Relaxed structures: Ti3AlC2

In Ti3AlC2, one Al atom in 8 was replaced by Li or Au. All runs used one cell of 48 atoms, in which the atoms and the lattice relaxed.

Li substituting for Al in Ti3AlC2 (P63/mmc), 1 in 8, relaxed in r2SCAN:
{"group": "P-6m2", "cell": {"a": 6.141, "c": 18.728}, "sites": [["Al", "1b", 0, 0, 0.5], ["Al", "3j", 0.002, 0.501, 0], ["Al", "3k", 0.001, 0.5005, 0.5], ["C", "2h", "1/3", "2/3", 0.1823], ["C", "2i", "2/3", "1/3", 0.3205], ["C", "6n", 0.1667, 0.3333, 0.3203], ["C", "6n", 0.3334, 0.1667, 0.1819], ["Li", "1a", 0, 0, 0], ["Ti", "2g", 0, 0, 0.2514], ["Ti", "2h", "1/3", "2/3", 0.3778], ["Ti", "2i", "2/3", "1/3", 0.1241], ["Ti", "6n", 0.1677, 0.3354, 0.1256], ["Ti", "6n", 0.3331, 0.1665, 0.3778], ["Ti", "6n", 0.5007, 0.0013, 0.2515]]}

Li substituting for Al in Ti3AlC2 (P63/mmc), 1 in 8, relaxed in PBEsol:
{"group": "P-6m2", "cell": {"a": 6.104, "c": 18.585}, "sites": [["Al", "1b", 0, 0, 0.5], ["Al", "3j", 0.0012, 0.5006, 0], ["Al", "3k", 0.0007, 0.5003, 0.5], ["C", "2h", "1/3", "2/3", 0.1826], ["C", "2i", "2/3", "1/3", 0.3202], ["C", "6n", 0.1667, 0.3333, 0.3199], ["C", "6n", 0.3333, 0.1666, 0.1819], ["Li", "1a", 0, 0, 0], ["Ti", "2g", 0, 0, 0.2512], ["Ti", "2h", "1/3", "2/3", 0.3774], ["Ti", "2i", "2/3", "1/3", 0.1241], ["Ti", "6n", 0.1679, 0.3358, 0.1256], ["Ti", "6n", 0.3331, 0.1665, 0.3774], ["Ti", "6n", 0.5006, 0.0013, 0.2513]]}

Li substituting for Al in Ti3AlC2 (P63/mmc), 1 in 8, relaxed in r2SCAN+rVV10:
{"group": "P-6m2", "cell": {"a": 6.13, "c": 18.689}, "sites": [["Al", "1b", 0, 0, 0.5], ["Al", "3j", 0.0019, 0.501, 0], ["Al", "3k", 0.0008, 0.5004, 0.5], ["C", "2h", "1/3", "2/3", 0.1823], ["C", "2i", "2/3", "1/3", 0.3205], ["C", "6n", 0.1667, 0.3334, 0.3203], ["C", "6n", 0.3334, 0.1667, 0.1818], ["Li", "1a", 0, 0, 0], ["Ti", "2g", 0, 0, 0.2514], ["Ti", "2h", "1/3", "2/3", 0.3779], ["Ti", "2i", "2/3", "1/3", 0.1239], ["Ti", "6n", 0.1677, 0.3354, 0.1254], ["Ti", "6n", 0.3331, 0.1666, 0.3779], ["Ti", "6n", 0.5006, 0.0013, 0.2514]]}

Au substituting for Al in Ti3AlC2 (P63/mmc), 1 in 8, relaxed in r2SCAN:
{"group": "P-6m2", "cell": {"a": 6.134, "c": 18.678}, "sites": [["Al", "1b", 0, 0, 0.5], ["Al", "3j", 0.5058, 0.0116, 0], ["Al", "3k", 0.0003, 0.5002, 0.5], ["Au", "1a", 0, 0, 0], ["C", "2h", "1/3", "2/3", 0.1812], ["C", "2i", "2/3", "1/3", 0.3199], ["C", "6n", 0.1667, 0.3333, 0.3198], ["C", "6n", 0.3328, 0.1664, 0.1811], ["Ti", "2g", 0, 0, 0.2506], ["Ti", "2h", "1/3", "2/3", 0.3775], ["Ti", "2i", "2/3", "1/3", 0.1241], ["Ti", "6n", 0.0002, 0.5001, 0.2506], ["Ti", "6n", 0.1666, 0.3332, 0.1236], ["Ti", "6n", 0.3332, 0.1666, 0.3775]]}

Au substituting for Al in Ti3AlC2 (P63/mmc), 1 in 8, relaxed in PBEsol:
{"group": "P-6m2", "cell": {"a": 6.095, "c": 18.551}, "sites": [["Al", "1b", 0, 0, 0.5], ["Al", "3j", 0.5054, 0.0107, 0], ["Al", "3k", 0.0002, 0.5001, 0.5], ["Au", "1a", 0, 0, 0], ["C", "2h", "1/3", "2/3", 0.1814], ["C", "2i", "2/3", "1/3", 0.3196], ["C", "6n", 0.1667, 0.3333, 0.3195], ["C", "6n", 0.3329, 0.1665, 0.1814], ["Ti", "2g", 0, 0, 0.2506], ["Ti", "2h", "1/3", "2/3", 0.3772], ["Ti", "2i", "2/3", "1/3", 0.1243], ["Ti", "6n", 0.0002, 0.5001, 0.2506], ["Ti", "6n", 0.1665, 0.333, 0.1238], ["Ti", "6n", 0.3332, 0.1666, 0.3772]]}

Au substituting for Al in Ti3AlC2 (P63/mmc), 1 in 8, relaxed in r2SCAN+rVV10:
{"group": "P-6m2", "cell": {"a": 6.123, "c": 18.637}, "sites": [["Al", "1b", 0, 0, 0.5], ["Al", "3j", 0.5057, 0.0114, 0], ["Al", "3k", 0.0002, 0.5001, 0.5], ["Au", "1a", 0, 0, 0], ["C", "2h", "1/3", "2/3", 0.1811], ["C", "2i", "2/3", "1/3", 0.3198], ["C", "6n", 0.1667, 0.3333, 0.3197], ["C", "6n", 0.3328, 0.1664, 0.181], ["Ti", "2g", 0, 0, 0.2505], ["Ti", "2h", "1/3", "2/3", 0.3776], ["Ti", "2i", "2/3", "1/3", 0.1238], ["Ti", "6n", 0.0002, 0.5001, 0.2505], ["Ti", "6n", 0.1666, 0.3332, 0.1233], ["Ti", "6n", 0.3332, 0.1666, 0.3776]]}
